Ta4Nb2AsPC4 (Cm)

Ta4Nb2AsPC4 was derived from Ta2NbPN2 (Pm; itself made from TaN by substitution) by replacing N by C, then replacing 50% of the P by As in an ordered pattern.

Structure relaxed by r2SCAN in the program VASP. Also run on that structure: LDA (VASP). Relaxed separately: PBEsol (GPAW) and the machine-learned potential PET-OMAD-S.

Computing times, on virtual CPUs of a shared Intel Xeon server
Method | k-points | One run
r2SCAN (VASP) | 7×7×7 | not given
r2SCAN (GPAW) | 7×7×7 | 9.3 min on 8 CPUs
PBEsol (GPAW) | 7×7×7 | 3.4 min on 8 CPUs
LDA (VASP) | 7×7×7 | not given
LAK (VASP) | 7×7×7 | not given
PET-OMAD-S | n/a | under 1 s on 1 CPU
One run is the wall time to compute the 12-atom cell from scratch, at fixed geometry with those k-points, plus any analysis of its bands, orbitals and charges, which differs between methods.

The formation energy's elemental references include diamond-cubic C and orthorhombic P. The density of states is a broadened average over interpolated bands, and can be 20% or more from the value at the Fermi level itself.

Property | Method and value
Formation energy (eV/atom) | r2SCAN gives −0.259, PBEsol gives −0.202, PET-OMAD-S gives −0.218
Volume per atom (Å³) | r2SCAN gives 14.19, PBEsol gives 13.89, PET-OMAD-S gives 13.96
Bulk modulus (GPa) | PET-OMAD-S gives 212
Density of states within 0.4 eV of E_F (states/eV per atom) | r2SCAN gives 0.47, PBEsol gives 0.50, LDA gives 0.51

It has no band gap in r2SCAN, and the states at the Fermi level are mainly Ta d and Nb d.

At 0 K, PET-OMAD-S finds no imaginary vibration at the zone centre.

The crystal is monoclinic, Cm (No. 8), with a = 11.274 Å, b = 5.999 Å, c = 5.793 Å, β = 119.6°. Its sites are C 2a (0.9921, 0, 0.606), 2a (0.4885, 0, 0.586), 2a (0.1856, 0, 0.393), 2a (0.6929, 0, 0.414); As 2a (0.3329, 0, 0.002); P 2a (0.8030, 0, 0.002); Nb 4b (0.3276, 0.249, 0.382); Ta 2a (0.0213, 0, 0.996), 2a (0.5523, 0, 0.998), 4b (0.1380, 0.250, 0.620).